Relaxed structures: Hf2TaS5Se

Biaxial strain was applied to Hf2TaS5Se in the (001) plane. Positive strain is tensile. Indices refer to the conventional cell of the ordered crystal (Cm). The atoms and the rest of the lattice relaxed, so that the only stress is the imposed one.

Hf2TaS5Se (Cm), -1.5% biaxial strain in the (001) plane, relaxed in PBE+D3(BJ) (VASP):
{"group": "Cm", "cell": {"a": 13.017, "b": 3.457, "c": 8.451, "beta": 105.68}, "sites": [["Hf", "2a", 0.1689, 0.5, 0.3304], ["Hf", "2a", 0.3353, 0, 0.6694], ["S", "2a", 0.1398, 0.5, 0.0208], ["S", "2a", 0.1918, 0.5, 0.6395], ["S", "2a", 0.3108, 0, 0.3596], ["S", "2a", 0.3604, 0, 0.9762], ["S", "2a", 0.4811, 0.5, 0.6993], ["Se", "2a", 0.0118, 0, 0.3079], ["Ta", "2a", 0.0001, 0, 0.997]]}

Hf2TaS5Se (Cm), +1.5% biaxial strain in the (001) plane, relaxed in PBE+D3(BJ) (VASP):
{"group": "Cm", "cell": {"a": 13.413, "b": 3.562, "c": 8.387, "beta": 106.42}, "sites": [["Hf", "2a", 0.169, 0.5, 0.3304], ["Hf", "2a", 0.3353, 0, 0.6689], ["S", "2a", 0.1332, 0.5, 0.017], ["S", "2a", 0.1982, 0.5, 0.6436], ["S", "2a", 0.3048, 0, 0.3549], ["S", "2a", 0.3666, 0, 0.9799], ["S", "2a", 0.475, 0.5, 0.6952], ["Se", "2a", 0.0178, 0, 0.3128], ["Ta", "2a", 0, 0, 0.9972]]}

Hf2TaS5Se (Cm), +3% biaxial strain in the (001) plane, relaxed in PBE+D3(BJ) (VASP):
{"group": "Cm", "cell": {"a": 13.612, "b": 3.615, "c": 8.358, "beta": 106.84}, "sites": [["Hf", "2a", 0.1691, 0.5, 0.3304], ["Hf", "2a", 0.3353, 0, 0.6688], ["S", "2a", 0.1301, 0.5, 0.0152], ["S", "2a", 0.2013, 0.5, 0.6456], ["S", "2a", 0.3018, 0, 0.3528], ["S", "2a", 0.3697, 0, 0.9817], ["S", "2a", 0.4719, 0.5, 0.6932], ["Se", "2a", 0.0209, 0, 0.3151], ["Ta", "2a", 0.5, 0.5, 0.9972]]}

Hf2TaS5Se (Cm), +3% biaxial strain in the (001) plane, other dimensions held, relaxed in PBE+D3(BJ) (VASP):
{"group": "Cm", "cell": {"a": 13.612, "b": 3.615, "c": 8.436, "beta": 106.47}, "sites": [["Hf", "2a", 0.1691, 0.5, 0.3304], ["Hf", "2a", 0.3353, 0, 0.669], ["S", "2a", 0.1304, 0.5, 0.0174], ["S", "2a", 0.201, 0.5, 0.6433], ["S", "2a", 0.3022, 0, 0.3551], ["S", "2a", 0.3693, 0, 0.9796], ["S", "2a", 0.4725, 0.5, 0.6955], ["Se", "2a", 0.0203, 0, 0.3126], ["Ta", "2a", 0.4999, 0.5, 0.9971]]}
